Computed properties of MoCoNi2Al2 (I4/mmm)

This crystal was derived from MoRh3Al2 (P4/mmm) by replacing Rh by Ni, then replacing 33.3% of the Ni by Co in an ordered pattern.

Method
PBEsol: plane-wave DFT, gave the structure
SevenNet-l3i5: machine-learned potential, relaxed for itself
r2SCAN: meta-GGA DFT, relaxed for itself

Computing times, on virtual CPUs of a shared AMD EPYC server
Method | k-points | One run
PBEsol | 8×8×8 | 2.2 min on 1 CPU
r2SCAN | 8×8×8 | 1.9 min on 1 CPU
SevenNet-l3i5 | n/a | under 1 s on 1 CPU
One run is the wall time to compute the 12-atom cell from scratch, at fixed geometry with those k-points, plus any analysis of its bands, orbitals and charges, which differs between methods.

Bulk MoCoNi2Al2 was computed with parallel spins. At its relaxed geometry under PBEsol, the lower of two antiparallel starts ends within 15 meV per magnetic atom, so the true order is left open.

Structure
The crystal is tetragonal (I4/mmm). Its primitive cell in extended XYZ format, in Å:
12
Lattice="-2.7093 2.7093 0 -2.7093 -2.7093 0 2.7093 0 9.7611" pbc="T T T"
Al 0 0 3.311
Al -2.709 0 3.311
Al 0 0 6.45
Al -2.709 0 6.45
Mo 0 0 0
Mo -2.709 0 0
Ni -1.355 -1.355 4.881
Ni -1.355 1.355 4.881
Ni -1.355 1.355 1.789
Ni -1.355 1.355 7.972
Co -1.355 -1.355 1.735
Co -1.355 -1.355 8.026

Properties
Formation energy (eV/atom): PBEsol gives −0.418, SevenNet-l3i5 gives −0.382
Spin moment per atom (μB): PBEsol gives 0.05, r2SCAN gives 0.28
Volume per atom (Å³): PBEsol gives 11.94, SevenNet-l3i5 gives 12.47
Bulk modulus (GPa): PBEsol gives 201, SevenNet-l3i5 gives 173

It has no band gap in PBEsol, and the states at the Fermi level are mainly Co d and Ni d. The force field EAM disagrees on the volume per atom, giving 13.81 Å³.

Stability
At 0 K, PBEsol finds no imaginary vibration at the zone centre. Its PBEsol energy of mixing from MoNi3Al2 and MoCo3Al2 in the P4/mmm structure is +10 meV/atom.